Relaxed structures: LiMnPO4

Biaxial strain was applied to LiMnPO4 in the (001) plane. Positive strain is tensile. The atoms and the rest of the lattice relaxed, so that the only stress is the imposed one.

LiMnPO4 (Pnma), spin-polarized, relaxed in PBE (VASP):
{"group": "Pnma", "cell": {"a": 10.535, "b": 6.152, "c": 4.776}, "sites": [["Li", "4a", 0, 0, 0], ["Mn", "4c", 0.2184, 0.75, 0.4737], ["O", "4c", 0.0447, 0.75, 0.7108], ["O", "4c", 0.0959, 0.25, 0.7342], ["O", "8d", 0.1618, 0.0486, 0.2795], ["P", "4c", 0.0922, 0.25, 0.4123]]}

LiMnPO4 (Pnma), -2.4% biaxial strain in the (001) plane, spin-polarized, relaxed in PBE (VASP):
{"group": "Pnma", "cell": {"a": 10.283, "b": 6.004, "c": 4.848}, "sites": [["Li", "4a", 0, 0, 0], ["Mn", "4c", 0.2211, 0.75, 0.4691], ["O", "4c", 0.0494, 0.75, 0.717], ["O", "4c", 0.0936, 0.25, 0.7238], ["O", "8d", 0.1607, 0.045, 0.2734], ["P", "4c", 0.0899, 0.25, 0.4072]]}

LiMnPO4 (Pnma), -1.2% biaxial strain in the (001) plane, spin-polarized, relaxed in PBE (VASP):
{"group": "Pnma", "cell": {"a": 10.409, "b": 6.078, "c": 4.811}, "sites": [["Li", "4a", 0, 0, 0], ["Mn", "4c", 0.2196, 0.75, 0.4713], ["O", "4c", 0.047, 0.75, 0.714], ["O", "4c", 0.0947, 0.25, 0.7292], ["O", "8d", 0.1612, 0.0468, 0.2765], ["P", "4c", 0.0911, 0.25, 0.4098]]}

LiMnPO4 (Pnma), +1.2% biaxial strain in the (001) plane, spin-polarized, relaxed in PBE (VASP):
{"group": "Pnma", "cell": {"a": 10.662, "b": 6.225, "c": 4.744}, "sites": [["Li", "4a", 0, 0, 0], ["Mn", "4c", 0.2172, 0.75, 0.4762], ["O", "4c", 0.0426, 0.75, 0.7075], ["O", "4c", 0.0972, 0.25, 0.7388], ["O", "8d", 0.1622, 0.0503, 0.2821], ["P", "4c", 0.0933, 0.25, 0.4146]]}

LiMnPO4 (Pnma), +2.4% biaxial strain in the (001) plane, spin-polarized, relaxed in PBE (VASP):
{"group": "Pnma", "cell": {"a": 10.788, "b": 6.299, "c": 4.714}, "sites": [["Li", "4a", 0, 0, 0], ["Mn", "4c", 0.2163, 0.75, 0.4787], ["O", "4c", 0.0406, 0.75, 0.7043], ["O", "4c", 0.0986, 0.25, 0.743], ["O", "8d", 0.1625, 0.0521, 0.2844], ["P", "4c", 0.0943, 0.25, 0.4165]]}

LiMnPO4 (Pnma), +2.4% biaxial strain in the (001) plane, other dimensions held, spin-polarized, relaxed in PBE (VASP):
{"group": "Pnma", "cell": {"a": 10.788, "b": 6.299, "c": 4.776}, "sites": [["Li", "4a", 0, 0, 0], ["Mn", "4c", 0.2165, 0.75, 0.4793], ["O", "4c", 0.0402, 0.75, 0.7026], ["O", "4c", 0.0994, 0.25, 0.7392], ["O", "8d", 0.1628, 0.0521, 0.2848], ["P", "4c", 0.0948, 0.25, 0.4165]]}
